Relaxed structures: La3ScO6

Biaxial strain was applied to La3ScO6 in the (11-20) plane. Positive strain is tensile. Indices refer to the conventional cell of the ordered crystal (R-3). The atoms and the rest of the lattice relaxed, so that the only stress is the imposed one.

La3ScO6 (R-3), relaxed in PBE (Quantum ESPRESSO):
{"group": "R-3", "cell": {"a": 10.038, "c": 11.509}, "sites": [["La", "18f", 0.0406, 0.7741, 0.705], ["O", "18f", 0.0271, 0.8455, 0.3859], ["O", "18f", 0.0313, 0.8279, 0.9057], ["Sc", "3a", 0, 0, 0], ["Sc", "3b", 0, 0, 0.5]]}

La3ScO6 (R-3), -0.5% biaxial strain in the (11-20) plane, relaxed in PBE (Quantum ESPRESSO):
{"group": "P-1", "cell": {"a": 6.915, "b": 6.946, "c": 6.955, "alpha": 93.02, "beta": 92.41, "gamma": 92.49}, "sites": [["La", "2i", 0.0697, 0.562, 0.2548], ["La", "2i", 0.255, 0.0696, 0.5626], ["La", "2i", 0.4378, 0.7452, 0.9307], ["O", "2i", 0.0637, 0.9231, 0.2975], ["O", "2i", 0.0776, 0.7018, 0.9373], ["O", "2i", 0.2036, 0.4128, 0.5395], ["O", "2i", 0.2975, 0.0631, 0.9224], ["O", "2i", 0.4144, 0.5415, 0.2049], ["O", "2i", 0.4591, 0.7956, 0.5879], ["Sc", "1a", 0, 0, 0], ["Sc", "1h", 0.5, 0.5, 0.5]]}

La3ScO6 (R-3), -1% biaxial strain in the (11-20) plane, relaxed in PBE (Quantum ESPRESSO):
{"group": "P-1", "cell": {"a": 6.881, "b": 6.943, "c": 6.959, "alpha": 93.57, "beta": 92.36, "gamma": 92.52}, "sites": [["La", "2i", 0.0704, 0.5624, 0.2553], ["La", "2i", 0.2556, 0.0701, 0.5636], ["La", "2i", 0.4371, 0.7449, 0.9304], ["O", "2i", 0.0644, 0.924, 0.2974], ["O", "2i", 0.0774, 0.7014, 0.9377], ["O", "2i", 0.2028, 0.4127, 0.5386], ["O", "2i", 0.2973, 0.0631, 0.9224], ["O", "2i", 0.4159, 0.5426, 0.2056], ["O", "2i", 0.4585, 0.7956, 0.5887], ["Sc", "1a", 0, 0, 0], ["Sc", "1h", 0.5, 0.5, 0.5]]}

La3ScO6 (R-3), -1.5% biaxial strain in the (11-20) plane, relaxed in PBE (Quantum ESPRESSO):
{"group": "P-1", "cell": {"a": 6.846, "b": 6.94, "c": 6.964, "alpha": 94.13, "beta": 92.3, "gamma": 92.55}, "sites": [["La", "2i", 0.0712, 0.5629, 0.2557], ["La", "2i", 0.2563, 0.0707, 0.5646], ["La", "2i", 0.4365, 0.7446, 0.9302], ["O", "2i", 0.0652, 0.9248, 0.2972], ["O", "2i", 0.077, 0.701, 0.938], ["O", "2i", 0.202, 0.4125, 0.5375], ["O", "2i", 0.2972, 0.063, 0.9225], ["O", "2i", 0.4175, 0.5439, 0.2063], ["O", "2i", 0.4578, 0.7955, 0.5895], ["Sc", "1a", 0, 0, 0], ["Sc", "1h", 0.5, 0.5, 0.5]]}

La3ScO6 (R-3), -1.5% biaxial strain in the (11-20) plane, other dimensions held, relaxed in PBE (Quantum ESPRESSO):
{"group": "P-1", "cell": {"a": 6.846, "b": 6.901, "c": 6.901, "alpha": 93.33, "beta": 92.44, "gamma": 92.44}, "sites": [["La", "2i", 0.0702, 0.2552, 0.5629], ["La", "2i", 0.2556, 0.5633, 0.0702], ["La", "2i", 0.4371, 0.9306, 0.7449], ["O", "2i", 0.0657, 0.2969, 0.9234], ["O", "2i", 0.0773, 0.9359, 0.7021], ["O", "2i", 0.2032, 0.5394, 0.4133], ["O", "2i", 0.297, 0.9223, 0.0644], ["O", "2i", 0.4159, 0.2051, 0.5428], ["O", "2i", 0.458, 0.5877, 0.7956], ["Sc", "1a", 0, 0, 0], ["Sc", "1h", 0.5, 0.5, 0.5]]}
